Computed properties of HfBiCl (P-4m2)

This crystal was derived from HfPCl (P-4m2; itself made from ZrO2 by substitution) by replacing P by Bi.

How was it computed?
The geometry is from PBE (VASP, 520 eV cutoff) under symmetry constraints. Single-point runs followed with GLLB-SC (GPAW). Values from the machine-learned potential PET-OMAD-S follow a separate relaxation.

Computing times, on virtual CPUs of a shared server
Method | k-points | One run
PBE (VASP) | 6×6×4 | not given
GLLB-SC (GPAW) | 6×6×4 | 1.7 min on 2 CPUs
PET-OMAD-S | n/a | under 1 s on 1 CPU
One run is the wall time to compute the 6-atom cell from scratch, at fixed geometry with those k-points, plus any analysis of its bands, orbitals and charges, which differs between methods.

A machine-learned potential finds that this structure, once disturbed, distorts and gains at least 140 meV per atom. Spin-orbit coupling is left out of the properties listed below, though the crystal holds Bi.

Where are the atoms?
The crystal is tetragonal (P-4m2). Its primitive cell in POSCAR format:
HfBiCl
1.0
4.6733 0 0
0 4.6733 0
0 0 8.246
Bi Cl Hf
2 2 2
Direct
0 0.5 0.7943
0.5 0 0.2057
0 0.5 0.3865
0.5 0 0.6135
0 0 0
0.5 0.5 0.5

What is known of its stability?
At 0 K, PET-OMAD-S finds it unstable, with imaginary vibration in a supercell of 48 atoms (down to 42i cm⁻¹).

What does the calculation predict?
Property | Method and value
Band gap (eV) | PBE gives 0.10, GLLB-SC gives 0.66
Formation energy (eV/atom) | PBE gives −0.375, PET-OMAD-S gives −0.394
Volume per atom (Å³) | PBE gives 30.02, PET-OMAD-S gives 28.51
Bulk modulus (GPa) | PET-OMAD-S gives 51
Harmonic-mean hole mass (m_e) | GLLB-SC gives 0.26

The PBE gap is so narrow that the bands may be crossed or inverted. The hybrid HSE06@PBE in the program GPAW has no result, as it needs a gap in the underlying bands, and they have none. G0W0@PBE in the program ABINIT has no result, as it failed a test of convergence.